Relaxed structures: GaAl2Sb3

Films of GaAl2Sb3 with (010) faces were cut to different thicknesses. Each has the bulk's composition, and bare surfaces. Indices refer to the conventional cell of the ordered crystal (Cc). On the cubic axes of the simpler crystal in which Al and Ga aren't told apart, (010) is of the type {110}. The in-plane lattice was held at the bulk's, and all atoms relaxed.

GaAl2Sb3 (Cc), relaxed in HSE06:
{"group": "Cc", "cell": {"a": 7.544, "b": 13.067, "c": 7.544, "beta": 109.46}, "sites": [["Al", "4a", 0.0005, 0.4166, 0], ["Al", "4a", 0.5, 0.2502, 0.9999], ["Ga", "4a", 0.0001, 0.083, 0.9998], ["Sb", "4a", 0.1248, 0.2494, 0.8751], ["Sb", "4a", 0.1248, 0.0829, 0.3742], ["Sb", "4a", 0.126, 0.4166, 0.3753]]}

The (010) surface of GaAl2Sb3 (Cc), 6.5 Å film, relaxed in HSE06:
12
Lattice="7.5438 0.0011 0 -2.5143 7.1125 0 0 0 17.3621" pbc="T T F"
Sb 2.533 0.871 6.255
Sb 5.053 4.436 6.255
Al 2.717 3.414 6.969
Ga -2.321 6.976 6.95
Al 3.527 0.174 8.681
Sb 6.085 1.033 8.682
Al 6.042 3.731 8.681
Sb 1.056 4.589 8.68
Ga 2.708 3.42 10.412
Al -2.312 6.97 10.393
Sb 2.538 0.879 11.107
Sb 5.047 4.428 11.107

The (010) surface of GaAl2Sb3 (Cc), 6.5 Å film, relaxed in PBEsol:
12
Lattice="7.5216 0.002 0 -2.5061 7.0924 0 0 0 17.3621" pbc="T T F"
Sb 2.526 0.859 6.249
Sb 5.048 4.427 6.249
Al 2.727 3.392 7.006
Ga -2.309 6.953 6.97
Al 3.495 0.189 8.681
Sb 6.056 1.038 8.676
Al 6.003 3.736 8.681
Sb 1.042 4.584 8.687
Ga 2.705 3.408 10.392
Al -2.287 6.938 10.356
Sb 2.54 0.88 11.113
Sb 5.034 4.406 11.113

The (010) surface of GaAl2Sb3 (Cc), 6.5 Å film, relaxed in r2SCAN:
12
Lattice="7.548 0.0013 0 -2.5155 7.1165 0 0 0 17.3621" pbc="T T F"
Sb 2.53 0.87 6.252
Sb 5.056 4.443 6.252
Ga -2.321 6.979 6.947
Al 2.719 3.416 6.964
Al 3.53 0.174 8.681
Sb 6.091 1.032 8.679
Al 6.046 3.733 8.681
Sb 1.059 4.589 8.684
Ga 2.711 3.422 10.415
Al -2.313 6.974 10.398
Sb 2.539 0.884 11.11
Sb 5.046 4.429 11.11

The (010) surface of GaAl2Sb3 (Cc), 13.0 Å film, relaxed in HSE06:
24
Lattice="7.5437 0.0011 0 -2.5143 7.1126 0 0 0 23.8754" pbc="T T F"
Sb 2.577 0.84 6.223
Sb 5.098 4.403 6.23
Ga -2.223 6.908 7.03
Al 2.816 3.343 7.055
Al 3.663 0.081 8.556
Al 6.176 3.631 8.562
Sb 6.183 0.962 8.714
Sb 1.152 4.522 8.725
Sb 2.443 0.947 10.794
Sb 4.951 4.496 10.801
Al 7.462 0.062 10.897
Ga 2.433 3.614 10.902
Al 3.691 0.062 12.978
Ga 6.204 3.615 12.974
Sb 6.215 0.948 13.081
Sb 1.18 4.496 13.074
Sb 2.411 0.961 15.161
Sb 4.923 4.522 15.151
Al 7.435 0.082 15.32
Al 2.404 3.631 15.313
Al -0.956 3.342 16.82
Ga 1.549 6.908 16.846
Sb 1.326 4.403 17.645
Sb 6.349 0.841 17.652

The (010) surface of GaAl2Sb3 (Cc), 13.0 Å film, relaxed in PBEsol:
24
Lattice="7.5216 0.002 0 -2.5061 7.0924 0 0 0 23.8754" pbc="T T F"
Sb 2.568 0.832 6.226
Sb 5.089 4.395 6.235
Al 2.826 3.32 7.102
Ga -2.204 6.881 7.065
Al 3.645 0.085 8.559
Al 6.152 3.627 8.568
Sb 6.161 0.962 8.721
Sb 1.145 4.512 8.747
Sb 2.434 0.952 10.792
Sb 4.931 4.483 10.802
Al 7.438 0.065 10.902
Ga 2.423 3.607 10.912
Al 3.678 0.064 12.973
Ga 6.184 3.608 12.963
Sb 6.195 0.953 13.084
Sb 1.17 4.482 13.074
Sb 4.906 4.513 15.128
Sb 2.4 0.961 15.154
Al 7.406 0.086 15.316
Al 2.391 3.626 15.308
Al -0.934 3.319 16.773
Ga 1.557 6.882 16.811
Sb 6.329 0.833 17.649
Sb 1.328 4.394 17.64

The (010) surface of GaAl2Sb3 (Cc), 13.0 Å film, relaxed in r2SCAN:
24
Lattice="7.5479 0.0013 0 -2.5155 7.1166 0 0 0 23.8754" pbc="T T F"
Sb 2.575 0.838 6.22
Sb 5.102 4.41 6.229
Al 2.816 3.346 7.043
Ga -2.223 6.911 7.023
Al 3.665 0.081 8.556
Al 6.181 3.633 8.565
Sb 6.189 0.96 8.703
Sb 1.155 4.523 8.721
Sb 2.444 0.951 10.796
Sb 4.952 4.498 10.806
Al 7.466 0.063 10.893
Ga 2.434 3.616 10.9
Al 3.692 0.063 12.982
Ga 6.208 3.617 12.975
Sb 6.218 0.952 13.079
Sb 1.178 4.497 13.07
Sb 2.415 0.96 15.172
Sb 4.929 4.523 15.154
Al 7.439 0.082 15.319
Al 2.407 3.632 15.311
Al -0.958 3.345 16.832
Ga 1.551 6.912 16.853
Sb 1.328 4.409 17.647
Sb 6.349 0.839 17.656

The (010) surface of GaAl2Sb3 (Cc), 19.5 Å film, relaxed in HSE06:
36
Lattice="7.5437 0.0011 0 -2.5143 7.1126 0 0 0 30.3886" pbc="T T F"
Sb 2.608 0.818 6.222
Sb 5.128 4.382 6.226
Al 2.842 3.325 7.038
Ga -2.197 6.889 7.014
Al 3.686 0.065 8.562
Al 6.199 3.615 8.566
Sb 6.207 0.945 8.693
Sb 1.176 4.504 8.701
Sb 2.471 0.927 10.807
Sb 4.98 4.476 10.812
Al 7.491 0.041 10.866
Ga 2.461 3.594 10.868
Al 3.715 0.044 13.006
Sb 6.23 0.937 13.032
Ga 6.229 3.597 12.998
Sb 1.196 4.485 13.022
Al 7.495 0.035 15.199
Sb 2.466 0.923 15.203
Al 2.466 3.591 15.19
Sb 4.981 4.48 15.185
Ga 3.715 0.041 17.391
Sb 6.225 0.929 17.366
Al 6.229 3.601 17.383
Sb 1.201 4.492 17.356
Ga 7.49 0.038 19.521
Al 2.462 3.597 19.522
Sb 2.465 0.919 19.577
Sb 4.986 4.484 19.581
Sb 6.205 0.948 21.687
Sb 1.178 4.501 21.696
Al 3.684 0.058 21.823
Al 6.201 3.622 21.827
Ga 2.832 3.334 23.375
Al -2.187 6.881 23.351
Sb 2.614 0.825 24.162
Sb 5.122 4.375 24.166

The (010) surface of GaAl2Sb3 (Cc), 19.5 Å film, relaxed in PBEsol:
36
Lattice="7.5216 0.002 0 -2.5061 7.0924 0 0 0 30.3886" pbc="T T F"
Sb 2.601 0.808 6.236
Sb 5.122 4.372 6.242
Al 2.853 3.302 7.094
Ga -2.178 6.861 7.058
Al 3.668 0.069 8.578
Al 6.174 3.611 8.585
Sb 6.186 0.945 8.708
Sb 1.17 4.494 8.73
Sb 2.463 0.932 10.818
Sb 4.96 4.462 10.827
Al 7.467 0.043 10.878
Ga 2.452 3.586 10.884
Al 3.702 0.047 13.012
Sb 6.21 0.941 13.04
Ga 6.21 3.589 13
Sb 1.187 4.471 13.027
Al 7.473 0.035 15.2
Sb 2.46 0.919 15.211
Al 2.459 3.58 15.189
Sb 4.968 4.467 15.178
Sb 1.196 4.487 17.348
Ga 3.703 0.042 17.389
Sb 6.201 0.926 17.361
Al 6.209 3.594 17.376
Ga 7.466 0.041 19.505
Al 2.454 3.589 19.511
Sb 2.453 0.915 19.561
Sb 4.971 4.479 19.57
Sb 6.184 0.949 21.658
Sb 1.172 4.49 21.681
Al 3.666 0.064 21.804
Al 6.176 3.616 21.811
Ga 2.836 3.316 23.331
Al -2.16 6.847 23.295
Sb 2.614 0.825 24.146
Sb 5.109 4.355 24.153

The (010) surface of GaAl2Sb3 (Cc), 19.5 Å film, relaxed in r2SCAN:
36
Lattice="7.5479 0.0013 0 -2.5155 7.1166 0 0 0 30.3886" pbc="T T F"
Sb 2.605 0.816 6.217
Sb 5.133 4.389 6.222
Al 2.842 3.328 7.025
Ga -2.197 6.892 7.006
Al 3.689 0.064 8.56
Al 6.203 3.617 8.565
Sb 6.214 0.943 8.682
Sb 1.18 4.505 8.698
Sb 2.473 0.931 10.806
Sb 4.981 4.477 10.813
Al 7.495 0.043 10.863
Ga 2.463 3.596 10.867
Al 3.716 0.045 13.006
Sb 6.233 0.941 13.032
Ga 6.232 3.6 12.995
Sb 1.194 4.486 13.018
Al 7.499 0.035 15.201
Sb 2.468 0.923 15.208
Al 2.468 3.593 15.188
Sb 4.984 4.482 15.181
Ga 3.716 0.041 17.393
Sb 6.225 0.928 17.37
Al 6.233 3.604 17.383
Sb 1.202 4.498 17.357
Ga 7.494 0.038 19.522
Al 2.463 3.6 19.526
Sb 2.464 0.918 19.575
Sb 4.989 4.49 19.582
Sb 6.211 0.947 21.691
Sb 1.182 4.501 21.707
Al 3.687 0.058 21.823
Al 6.205 3.623 21.829
Ga 2.835 3.334 23.383
Al -2.19 6.885 23.363
Sb 2.616 0.83 24.166
Sb 5.122 4.375 24.172
